CoMnTe2 (P-3m1)

This crystal was derived from CdMnTe2 (P21/m; itself made from MnTe by substitution) by replacing Cd by Co.

PBEsol: plane-wave DFT (VASP), gave the structure
PET-OMat-S: machine-learned potential, relaxed for itself

Computing times, on virtual CPUs of a shared server
Method | k-points | One run
PBEsol (VASP) | 10×10×6 | 3.1 min on 1 CPU
PET-OMat-S | n/a | under 1 s on 1 CPU
One run is the wall time to compute the 4-atom cell from scratch, at fixed geometry with those k-points, plus any analysis of its bands, orbitals and charges, which differs between methods.

The density of states is a broadened average over interpolated bands, and can be 20% or more from the value at the Fermi level itself. The formation energy's elemental references include antiferromagnetic fcc Mn. The Fermi velocity is from interpolated bands, which at times puts it 10 to 20% too low. Bulk CoMnTe2 was computed with parallel spins. At its relaxed geometry under PBEsol, one antiparallel start ends within 15 meV per magnetic atom, so the true order is left open.

data_CoMnTe2
_symmetry_space_group_name_H-M 'P-3m1'
_symmetry_Int_Tables_number 164
_cell_length_a 3.908
_cell_length_b 3.908
_cell_length_c 5.556
_cell_angle_alpha 90
_cell_angle_beta 90
_cell_angle_gamma 120
loop_
_atom_site_label
_atom_site_fract_x
_atom_site_fract_y
_atom_site_fract_z
Mn1 0 0 0
Co1 0 0 0.5
Te1 0.3333 0.6667 0.2709

Formation energy (eV/atom): PBEsol gives −0.069, PET-OMat-S gives −0.100
Spin moment per atom (μB): PBEsol gives 0.73
Volume per atom (Å³): PBEsol gives 18.38, PET-OMat-S gives 19.95
Bulk modulus (GPa): PET-OMat-S gives 51
Density of states at E_F (states/eV per atom): PBEsol gives 0.78
Mean Fermi velocity (10⁵ m/s): PBEsol gives 3.2

It has no band gap in PBEsol, and the states at the Fermi level are mainly Co d and Mn d. In Quantum ESPRESSO, PBEsol gives a formation energy of −0.019 eV/atom. Local-orbital LDA in the program CP2K has no result, as it didn't converge within the allowed steps.

At 0 K, PET-OMat-S finds no imaginary vibration in a supercell of 32 atoms.